Relaxed structures: Pt3Al

Films of Pt3Al with (311) faces were cut to different thicknesses. Each has the bulk's composition, and bare surfaces. The in-plane lattice was held at the bulk's, and all atoms relaxed.

Pt3Al (Pm-3m), relaxed in r2SCAN+rVV10:
{"group": "Pm-3m", "cell": {"a": 3.877}, "sites": [["Al", "1a", 0, 0, 0], ["Pt", "3c", 0, 0.5, 0.5]]}

The (311) surface of Pt3Al (Pm-3m), 3.5 Å film, relaxed in r2SCAN (doubtful: the cells may differ in a second way, such as a distortion that only some of them made, so their differences needn't come from the stated change):
12
Lattice="5.5004 0 0 -2.7502 9.1215 0 0 0 15.336" pbc="T T F"
Pt 1.36 2.218 6.582
Pt 4.14 2.218 6.582
Pt 2.75 6.647 6.585
Al 0 6.741 6.774
Pt 0 4.146 7.668
Al 2.75 4.146 7.668
Pt -1.375 8.707 7.668
Pt 1.375 8.707 7.668
Al 0 1.551 8.562
Pt 2.75 1.646 8.751
Pt -1.36 6.074 8.754
Pt 1.36 6.074 8.754

The (311) surface of Pt3Al (Pm-3m), 3.5 Å film, relaxed in PBEsol (doubtful: the cells may differ in a second way, such as a distortion that only some of them made, so their differences needn't come from the stated change):
12
Lattice="5.4785 0 0 -2.7393 9.0851 0 0 0 15.336" pbc="T T F"
Pt 1.354 2.18 6.611
Pt 4.124 2.18 6.611
Pt 2.739 6.64 6.566
Al 0 6.711 6.721
Pt 0 4.13 7.668
Al 2.739 4.13 7.668
Pt -1.37 8.672 7.668
Pt 1.37 8.672 7.668
Al 0 1.548 8.615
Pt -1.354 6.079 8.725
Pt 1.354 6.079 8.725
Pt 2.739 1.619 8.77

The (311) surface of Pt3Al (Pm-3m), 3.5 Å film, relaxed in r2SCAN+rVV10 (doubtful: the cells may differ in a second way, such as a distortion that only some of them made, so their differences needn't come from the stated change):
12
Lattice="5.4831 0 0 -2.7416 9.0927 0 0 0 15.336" pbc="T T F"
Pt 1.355 2.197 6.591
Pt 4.128 2.197 6.591
Pt 2.742 6.625 6.574
Al 0 6.716 6.749
Pt 0 4.133 7.668
Al 2.742 4.133 7.668
Pt -1.371 8.679 7.668
Pt 1.371 8.679 7.668
Al 0 1.55 8.587
Pt -1.355 6.069 8.745
Pt 1.355 6.069 8.745
Pt 2.742 1.641 8.762

The (311) surface of Pt3Al (Pm-3m), 4.7 Å film, relaxed in r2SCAN:
16
Lattice="5.5004 0 0 -2.7502 9.1215 0 0 0 16.5041" pbc="T T F"
Pt 2.75 6.305 6.743
Pt 1.339 2.13 6.78
Pt 4.161 2.13 6.78
Al 0 6.714 6.839
Pt 0 4.413 7.431
Pt -1.371 8.66 7.407
Pt 1.371 8.66 7.407
Al 2.75 4.029 7.604
Al 0 1.776 8.9
Pt 2.75 1.392 9.073
Pt -1.371 6.266 9.097
Pt 1.371 6.266 9.097
Pt 1.411 3.675 9.725
Pt 4.089 3.675 9.725
Al 0 8.212 9.665
Pt 2.75 8.621 9.761

The (311) surface of Pt3Al (Pm-3m), 4.7 Å film, relaxed in PBEsol:
16
Lattice="5.4785 0 0 -2.7393 9.0851 0 0 0 16.5041" pbc="T T F"
Pt 2.739 6.346 6.72
Pt 1.335 2.13 6.802
Pt 4.144 2.13 6.802
Al 0 6.696 6.8
Pt 0 4.393 7.446
Pt -1.364 8.639 7.441
Pt 1.364 8.639 7.441
Al 2.739 4.06 7.582
Al 0 1.721 8.922
Pt 2.739 1.388 9.059
Pt -1.364 6.227 9.063
Pt 1.364 6.227 9.063
Pt 1.404 3.651 9.702
Pt 4.074 3.651 9.702
Al 0 8.17 9.704
Pt 2.739 8.52 9.784

The (311) surface of Pt3Al (Pm-3m), 4.7 Å film, relaxed in r2SCAN+rVV10:
16
Lattice="5.4831 0 0 -2.7416 9.0927 0 0 0 16.5041" pbc="T T F"
Pt 2.742 6.292 6.724
Pt 1.336 2.121 6.785
Pt 4.147 2.121 6.785
Al 0 6.697 6.811
Pt 0 4.403 7.431
Pt -1.367 8.631 7.426
Pt 1.367 8.631 7.426
Al 2.742 4.025 7.6
Al 0 1.761 8.904
Pt 2.742 1.384 9.073
Pt -1.367 6.248 9.079
Pt 1.367 6.248 9.079
Pt 1.405 3.665 9.719
Pt 4.078 3.665 9.719
Al 0 8.182 9.693
Pt 2.742 8.587 9.78

The (311) surface of Pt3Al (Pm-3m), 5.8 Å film, relaxed in r2SCAN (doubtful: the cells may differ in a second way, such as a distortion that only some of them made, so their differences needn't come from the stated change):
20
Lattice="5.5004 0 0 -2.7502 9.1215 0 0 0 17.6721" pbc="T T F"
Pt 2.75 6.544 6.575
Pt 1.331 2.264 6.732
Pt 4.17 2.264 6.732
Al 0 6.893 6.66
Pt 0 4.521 7.155
Pt -1.388 8.755 7.636
Pt 1.388 8.755 7.636
Al 2.75 4.188 7.682
Al 0 1.658 8.836
Pt 2.75 1.658 8.836
Pt -1.375 6.219 8.836
Pt 1.375 6.219 8.836
Pt 1.362 3.683 10.036
Pt 4.138 3.683 10.036
Al 0 8.251 9.99
Pt 2.75 7.917 10.517
Pt 1.331 1.053 10.94
Pt 4.17 1.053 10.94
Al 2.75 5.545 11.012
Pt 0 5.894 11.097

The (311) surface of Pt3Al (Pm-3m), 5.8 Å film, relaxed in PBEsol (doubtful: the cells may differ in a second way, such as a distortion that only some of them made, so their differences needn't come from the stated change):
20
Lattice="5.4785 0 0 -2.7393 9.0851 0 0 0 17.6721" pbc="T T F"
Pt 2.739 6.531 6.587
Pt 1.329 2.215 6.725
Pt 4.149 2.215 6.725
Al 0 6.829 6.653
Pt 0 4.45 7.234
Al 2.739 4.162 7.66
Pt -1.379 8.706 7.666
Pt 1.379 8.706 7.666
Al 0 1.652 8.836
Pt 2.739 1.652 8.836
Pt -1.37 6.194 8.836
Pt 1.37 6.194 8.836
Pt 1.36 3.683 10.006
Pt 4.118 3.683 10.006
Al 0 8.227 10.012
Pt 2.739 7.939 10.438
Pt 1.329 1.089 10.947
Pt 4.149 1.089 10.947
Al 2.739 5.559 11.019
Pt 0 5.858 11.085

The (311) surface of Pt3Al (Pm-3m), 5.8 Å film, relaxed in r2SCAN+rVV10 (doubtful: the cells may differ in a second way, such as a distortion that only some of them made, so their differences needn't come from the stated change):
20
Lattice="5.4831 0 0 -2.7416 9.0927 0 0 0 17.6721" pbc="T T F"
Pt 2.742 6.518 6.577
Pt 1.328 2.242 6.729
Pt 4.155 2.242 6.729
Al 0 6.863 6.652
Pt 0 4.494 7.175
Al 2.742 4.17 7.676
Pt -1.384 8.721 7.652
Pt 1.384 8.721 7.652
Al 0 1.653 8.836
Pt 2.742 1.653 8.836
Pt -1.371 6.2 8.836
Pt 1.371 6.2 8.836
Pt 1.358 3.679 10.021
Pt 4.125 3.679 10.021
Al 0 8.229 9.997
Pt 2.742 7.905 10.497
Pt 1.328 1.064 10.943
Pt 4.155 1.064 10.943
Al 2.742 5.536 11.021
Pt 0 5.881 11.095

The (311) surface of Pt3Al (Pm-3m), 7.0 Å film, relaxed in r2SCAN:
24
Lattice="5.5004 0 0 -2.7502 9.1215 0 0 0 18.8401" pbc="T T F"
Pt 2.75 6.357 6.656
Al 0 6.726 6.696
Pt 1.338 2.141 6.783
Pt 4.162 2.141 6.783
Pt 0 4.427 7.45
Pt -1.371 8.641 7.493
Pt 1.371 8.641 7.493
Al 2.75 4.086 7.588
Al 0 1.712 8.899
Pt 2.75 1.397 8.951
Pt -1.377 6.289 9.025
Pt 1.377 6.289 9.025
Pt 1.377 3.661 9.815
Pt 4.123 3.661 9.815
Al 0 8.238 9.941
Pt 2.75 8.553 9.889
Pt 1.371 1.309 11.347
Pt 4.13 1.309 11.347
Al 2.75 5.864 11.252
Pt 0 5.524 11.39
Al 0 3.224 12.144
Pt -1.338 7.81 12.057
Pt 1.338 7.81 12.057
Pt 2.75 3.593 12.184

The (311) surface of Pt3Al (Pm-3m), 7.0 Å film, relaxed in PBEsol:
24
Lattice="5.4785 0 0 -2.7393 9.0851 0 0 0 18.8401" pbc="T T F"
Pt 2.739 6.387 6.662
Al 0 6.702 6.693
Pt 1.336 2.141 6.782
Pt 4.143 2.141 6.782
Pt 0 4.396 7.479
Pt -1.364 8.626 7.528
Pt 1.364 8.626 7.528
Al 2.739 4.098 7.594
Pt 2.739 1.434 8.938
Al 0 1.688 8.9
Pt -1.37 6.257 9.01
Pt 1.37 6.257 9.01
Pt 1.37 3.654 9.83
Pt 4.108 3.654 9.83
Al 0 8.223 9.94
Pt 2.739 8.477 9.902
Al 2.739 5.813 11.246
Pt 1.364 1.285 11.312
Pt 4.114 1.285 11.312
Pt 0 5.515 11.361
Al 0 3.209 12.148
Pt -1.336 7.77 12.058
Pt 1.336 7.77 12.058
Pt 2.739 3.524 12.178

The (311) surface of Pt3Al (Pm-3m), 7.0 Å film, relaxed in r2SCAN+rVV10:
24
Lattice="5.4831 0 0 -2.7416 9.0927 0 0 0 18.8401" pbc="T T F"
Pt 2.742 6.344 6.66
Al 0 6.706 6.687
Pt 1.335 2.133 6.781
Pt 4.148 2.133 6.781
Pt 0 4.412 7.456
Pt -1.366 8.616 7.505
Pt 1.366 8.616 7.505
Al 2.742 4.076 7.592
Pt 2.742 1.402 8.948
Al 0 1.703 8.897
Pt -1.372 6.268 9.024
Pt 1.372 6.268 9.024
Pt 1.372 3.651 9.816
Pt 4.111 3.651 9.816
Al 0 8.216 9.943
Pt 2.742 8.517 9.892
Al 2.742 5.843 11.248
Pt 1.366 1.303 11.335
Pt 4.117 1.303 11.335
Pt 0 5.508 11.384
Pt -1.335 7.786 12.059
Pt 1.335 7.786 12.059
Al 0 3.214 12.153
Pt 2.742 3.575 12.18
